Crystal record: Mg2SnCdSe4 (C2/m)

This crystal was modelled from Mg2SnZnSe4 (C2/m; itself made from MgZnO2 by substitution) by replacing Zn by Cd.

r2SCAN: meta-GGA DFT (VASP), gave the structure
G0W0@r2SCAN: many-body GW (VASP), at the r2SCAN geometry
PBEsol: plane-wave DFT (VASP), relaxed for itself

Computing times, on virtual CPUs of a shared Intel Xeon server
Method | k-points | One run
r2SCAN (VASP) | 6×6×4 | not given
r2SCAN (GPAW) | 6×6×4 | 5.3 min on 6 CPUs
PBEsol (VASP) | 6×6×4 | not given
TPSS (VASP) | 6×6×4 | not given
MS1 (VASP) | 6×6×4 | not given
r2SCANh (VASP) | 4×4×2 | not given
HSE06 (VASP) | 4×4×2 | not given
G0W0@r2SCAN (VASP) | 4×4×2 | not given
evGW0@r2SCAN (VASP) | 4×4×2 | not given
One run is the wall time to compute the 8-atom cell from scratch, at fixed geometry with those k-points, plus any analysis of its bands, orbitals and charges, which differs between methods.

The G0W0@r2SCAN k-mesh misses a band edge, which was reached by a step of 0.24 eV along the r2SCAN bands.

The crystal is monoclinic (C2/m). Its primitive cell in JSON:
{"lattice_angstrom": [[6.7067, -2.0045, 0.0208], [6.7067, 2.0045, 0.0208], [-1.2093, 0.0, 6.809]], "species": ["Mg", "Mg", "Cd", "Se", "Se", "Se", "Se", "Sn"], "fractional": [[0.7532, 0.7532, 0.7496], [0.2468, 0.2468, 0.2504], [0.0, 0.0, 0.5], [0.3675, 0.3675, 0.6122], [0.6325, 0.6325, 0.3878], [0.8621, 0.8621, 0.1296], [0.1379, 0.1379, 0.8704], [0.5, 0.5, 0.0]]}

Property | Method and value
Band gap (eV) | r2SCAN gives 0.56, G0W0@r2SCAN gives 0.98, PBEsol gives 0.16
Formation energy (eV/atom) | r2SCAN gives −0.955, PBEsol gives −0.829
Volume per atom (Å³) | r2SCAN gives 22.90, PBEsol gives 22.43
Harmonic-mean electron mass (m_e) | r2SCAN gives 0.276

In r2SCAN the gap is indirect; the valence edge is mainly Se p and Sn s. The self-consistent evGW0@r2SCAN in the program VASP gives a band gap of 0.97 eV.

At 0 K, the machine-learned potential PET-OMat-S+D3(BJ) finds no imaginary vibration in a supercell of 64 atoms.